Relaxed structures: Ag3Cu3Sn2

The amount of Cd in Ag3Cu3Sn2 was varied, by putting it in place of one Ag atom (site 1 of 3) in cells of 32 and 16 atoms. In each cell the atoms and the lattice relaxed.

Ag3Cu3Sn2 (Pm), relaxed in TPSS (VASP):
{"group": "Pm", "cell": {"a": 4.87, "b": 4.5, "c": 5.985, "beta": 91.15}, "sites": [["Ag", "1a", 0.186, 0, 0.2402], ["Ag", "1a", 0.6966, 0, 0.5057], ["Ag", "1b", 0.821, 0.5, 0.2356], ["Cu", "1a", 0.1536, 0, 0.7685], ["Cu", "1b", 0.3175, 0.5, 0.9833], ["Cu", "1b", 0.8504, 0.5, 0.7647], ["Sn", "1a", 0.6602, 0, 0.9754], ["Sn", "1b", 0.3147, 0.5, 0.5267]]}

Cd substituting for Ag (site 1 of 3) in Ag3Cu3Sn2 (Pm), 8.33% Cd, relaxed in PBEsol (VASP):
32
Lattice="4.7902 4.4343 5.9912 -4.7902 4.4343 -5.9912 -4.9153 4.4343 6.105" pbc="T T T"
Ag -3.895 4.434 -4.54
Sn -3.334 6.681 -2.823
Cu -4.11 4.434 -1.326
Cu -5.564 6.647 -1.346
Sn -1.671 4.434 -0.077
Cu -3.296 6.644 -0.106
Ag -0.882 2.2 1.43
Ag 0.894 4.434 1.435
Ag -5.713 6.646 1.448
Ag -0.882 6.668 1.43
Ag -3.968 4.434 1.523
Ag -3.93 8.869 1.459
Ag -1.489 4.434 3.059
Cd -6.272 8.869 3.104
Ag -1.502 8.869 3.086
Sn 1.456 6.622 3.168
Sn -3.366 6.657 3.239
Sn -3.366 11.081 3.239
Cu -0.774 6.656 4.645
Cu -4.188 4.434 4.708
Cu 0.666 4.434 4.672
Cu -5.615 6.651 4.732
Cu -5.615 11.086 4.732
Cu -4.176 8.869 4.782
Sn 3.133 4.434 5.839
Sn -1.746 4.434 5.867
Cu 1.495 6.659 5.886
Sn -1.719 8.869 5.912
Cu -3.365 6.647 5.975
Cu -3.365 11.09 5.975
Ag -0.923 6.657 7.439
Ag -1.564 8.869 9.116

Cd substituting for Ag (site 1 of 3) in Ag3Cu3Sn2 (Pm), 16.7% Cd, relaxed in PBEsol (VASP):
16
Lattice="-4.9271 4.3985 0.0901 4.9271 4.3985 -0.0901 0.1055 -4.3985 -6.0866" pbc="T T T"
Ag -0.749 -2.217 -4.698
Ag 1.008 0 -4.712
Ag -0.749 2.217 -4.698
Ag 1.057 4.398 -4.575
Cd -1.329 0 -3.028
Ag -1.411 4.398 -3.023
Sn 1.559 2.134 -2.874
Sn -3.369 2.265 -2.784
Cu -0.713 2.211 -1.397
Cu 0.742 4.398 -1.414
Cu -0.713 6.586 -1.397
Cu 0.687 0 -1.224
Cu 1.567 2.196 -0.158
Sn -1.716 4.398 -0.18
Sn 3.194 4.398 -0.2
Cu 1.567 6.601 -0.158

Cd substituting for Ag (site 1 of 3) in Ag3Cu3Sn2 (Pm), 16.7% Cd, relaxed in TPSS (VASP):
16
Lattice="-4.9536 4.4576 0.0805 4.9536 4.4576 -0.0805 0.0945 -4.4576 -6.0705" pbc="T T T"
Ag -0.781 -2.243 -4.67
Ag 0.992 0 -4.702
Ag -0.781 2.243 -4.67
Ag 1.035 4.458 -4.569
Cd -1.359 0 -3.013
Ag -1.436 4.458 -3.011
Sn 1.571 2.166 -2.874
Sn -3.383 2.292 -2.793
Cu -0.717 2.242 -1.401
Cu 0.767 4.458 -1.432
Cu -0.717 6.673 -1.401
Cu 0.715 0 -1.256
Sn -1.713 4.458 -0.174
Sn 3.23 4.458 -0.182
Cu 1.572 2.225 -0.136
Cu 1.572 6.69 -0.136
